Crystal record: MnZnCo4S8 (F-43m)

MnZnCo4S8 was derived from CuCo2S4 (Fd-3m) by replacing 50% of the Cu by Zn in an ordered pattern, then replacing Cu by Mn.

How was it computed?
The geometry is from PBE (VASP, 500 eV cutoff) under symmetry constraints. Values from the machine-learned potential PET-OMat-S follow a separate relaxation.

Computing times, on virtual CPUs of a shared server
Method | k-points | One run
PBE (VASP) | 6×6×6 | 2.2 min on 8 CPUs
PET-OMat-S | n/a | under 1 s on 1 CPU
One run is the wall time to compute the 14-atom cell from scratch, at fixed geometry with those k-points, plus any analysis of its bands, orbitals and charges, which differs between methods.

The formation energy's elemental references include antiferromagnetic fcc Mn and the S8 molecule. The spins were started parallel, and another order may lie lower.

Where are the atoms?
The crystal is cubic, F-43m (No. 216), with a = 9.624 Å. Its sites are S 16e (0.109, 0.109, 0.109), 16e (0.140, 0.140, 0.640); Co 16e (0.125, 0.125, 0.875); Zn 4c (1/4, 1/4, 1/4); Mn 4b (0, 0, 1/2). Mn has 4 S at 2.33 Å; Zn has 4 S at 2.35 Å; Co has 6 S at 2.26 to 2.27 Å.

What does the calculation predict?
Property | PBE | PET-OMat-S
Band gap (eV) | 0.22 | n/a
Formation energy (eV/atom) | −0.495 | −0.494
Spin moment per atom (μB) | 0.36 | n/a
Volume per atom (Å³) | 15.92 | 15.98
Bulk modulus (GPa) | n/a | 89

The PBE gap is so narrow that the bands may be crossed or inverted.

What is known of its stability?
At 0 K, PET-OMat-S finds no imaginary vibration at the zone centre.